Hf3ZrN4 (Cmmm)

The starting structure is that of HfN (Fm-3m), with 1/4 of the Hf replaced by Zr in one ordered arrangement.

Method
We optimised the atoms and lattice with plane-wave PBEsol in VASP, keeping the symmetry. For comparison we relaxed it with the machine-learned potential MACE-MPA-0.

Computing times, on virtual CPUs of a shared server
Method | k-points | One run
PBEsol (VASP) | 8×8×12 | 4.5 min on 1 CPU
MACE-MPA-0 | n/a | under 1 s on 1 CPU
One run is the wall time to compute the 8-atom cell from scratch, at fixed geometry with those k-points, plus any analysis of its bands, orbitals and charges, which differs between methods.

The density of states is a broadened average over interpolated bands, and can be 20% or more from the value at the Fermi level itself.

Structure
data_Hf3ZrN4
_symmetry_space_group_name_H-M 'Cmmm'
_symmetry_Int_Tables_number 65
_cell_length_a 6.374
_cell_length_b 9.015
_cell_length_c 3.186
_cell_angle_alpha 90
_cell_angle_beta 90
_cell_angle_gamma 90
loop_
_atom_site_label
_atom_site_fract_x
_atom_site_fract_y
_atom_site_fract_z
N1 0.2567 0 0
N2 0 0.2534 0.5
Zr1 0 0 0.5
Hf1 0.25 0.25 0
Hf2 0 0.5 0.5

Properties
Formation energy (eV/atom): PBEsol gives −1.982, MACE-MPA-0 gives −1.805
Volume per atom (Å³): PBEsol gives 11.44, MACE-MPA-0 gives 11.80
Bulk modulus (GPa): MACE-MPA-0 gives 272
Density of states at E_F (states/eV per atom): PBEsol gives 0.30

It has no band gap in PBEsol, and the states at the Fermi level are mainly Hf d and Zr d.

Stability
At 0 K, MACE-MPA-0 finds no imaginary vibration in a supercell of 16 atoms.